Orthorhombic SrSn4S5 from first principles

SrSn4S5 was derived from SrSn4Se5 (Immm) by replacing Se by S.

The geometry is from r2SCAN (our DFT code, 500 eV cutoff) under symmetry constraints. Single-point runs followed with the hybrid HSE06 (VASP). Values from PBEsol (our DFT code) follow a separate relaxation.

Computing times, on virtual CPUs of a shared AMD EPYC server
Method | k-points | One run
r2SCAN (our DFT code) | 6×6×6 | 81 s on 1 CPU
PBEsol (our DFT code) | 6×6×6 | 52 s on 1 CPU
r2SCAN (our DFT code, second run) | 6×6×6 | 39 s on 1 CPU
HSE06 (VASP) | 3×3×3 | not given
HISS+SOC (our DFT code) | 4×4×4 | 2.2 min on 8 CPUs
One run is the wall time to compute the 10-atom cell from scratch, at fixed geometry with those k-points, plus any analysis of its bands, orbitals and charges, which differs between methods. Semilocal runs correct the energies, forces and stresses of HISS+SOC (our DFT code) for a coarse k-mesh, and a single run's time leaves them out.

A machine-learned potential finds that this structure, once disturbed, distorts and gains at least 12 meV per atom. The formation energy's elemental references include the S8 molecule.

The crystal is orthorhombic (Immm). Its primitive cell in fractional coordinates:
a, b, c = 4.154, 5.867, 10.994 Å; α, β, γ = 105.48°, 100.89°, 90°
S 0 0.5 0
S 0.3967 0.8967 0.7934
S 0.6033 0.1033 0.2066
S 0.1985 0.6985 0.397
S 0.8015 0.3015 0.603
Sr 0 0 0
Sn 0.7984 0.7984 0.5969
Sn 0.2016 0.2016 0.4031
Sn 0.6011 0.6011 0.2022
Sn 0.3989 0.3989 0.7978

Sr has 6 S at 2.93 to 2.99 Å; Sn has 6 S at 2.90 to 2.95 Å.

Property | Method and value
Band gap (eV) | r2SCAN gives 0.34, HSE06 gives 0.52, PBEsol gives 0.05
Formation energy (eV/atom) | r2SCAN gives −0.813, PBEsol gives −0.803
Volume per atom (Å³) | r2SCAN gives 25.32, PBEsol gives 24.45
Harmonic-mean electron mass (m_e) | r2SCAN gives 0.179

In r2SCAN the gap is indirect; the valence edge is mainly S p and Sn s; the conduction edge is mainly Sn p. VdW-DF2 in the program VASP disagrees on the volume per atom, giving 28.07 Å³.

At 0 K, r2SCAN finds it unstable, with imaginary vibration at the zone centre (down to 119i cm⁻¹).